Computed properties of Na2UO3 (C2/m)

This crystal was built from Na2US3 (C2/m) by replacing S by O.

How was it computed?
PBEsol: plane-wave DFT (our DFT code), gave the structure
MACE-MPA-0+D3(BJ): machine-learned potential, relaxed for itself

Computing times, on virtual CPUs of a shared AMD EPYC server
Method | k-points | One run
PBEsol (our DFT code) | 5×5×5 | 54 s on 2 CPUs
r2SCAN+SOC (VASP) | 5×5×5 | not given
r2SCAN (our DFT code) | 5×5×5 | 72 s on 2 CPUs
mBEEF (VASP) | 5×5×5 | not given
HISS (our DFT code) | 3×3×3 | 50 s on 16 CPUs
HSE06 (VASP) | 3×3×3 | not given
MACE-MPA-0+D3(BJ) | n/a | under 1 s on 1 CPU
One run is the wall time to compute the 12-atom cell from scratch, at fixed geometry with those k-points, plus any analysis of its bands, orbitals and charges, which differs between methods. Semilocal runs correct the energies, forces and stresses of HISS (our DFT code) for a coarse k-mesh, and a single run's time leaves them out.

PBEsol often misses the gap of magnetic compounds like this one. In compounds of U, Np and Pu the orbital moment opposes the spin and is usually the larger, so a spin moment doesn't compare with a measured moment. Spin-orbit coupling is strong in a 5f shell, and a method leaves it out unless its name or settings say otherwise. PBEsol: Without a Hubbard U, the 5f levels lie too near the Fermi level, and PBEsol's volumes for magnetic 5f compounds are typically 4 to 5% below the measured ones. The spins were started parallel, and another order may lie lower.

Where are the atoms?
{"space_group": "C2/m (No. 12)", "abc_angstrom": [5.961, 10.209, 5.894], "angles": [90, 110.25, 90], "sites": [["Na", "2a", 0, 0, 0], ["Na", "2d", 0, 0.5, 0.5], ["Na", "4h", 0, 0.1574, 0.5], ["O", "4i", 0.7162, 0, 0.2263], ["O", "8j", 0.2554, 0.182, 0.2147], ["U", "4g", 0, 0.3341, 0]]}

What does the calculation predict?
Property | PBEsol | MACE-MPA-0+D3(BJ)
Formation energy (eV/atom) | −2.341 | −2.561
Spin moment per atom (μB) | 0.33 | n/a
Volume per atom (Å³) | 14.02 | 13.87
Bulk modulus (GPa) | n/a | 74

What is known of its stability?
At 0 K, PBEsol finds it unstable, with imaginary vibration at the zone centre (down to 95i cm⁻¹).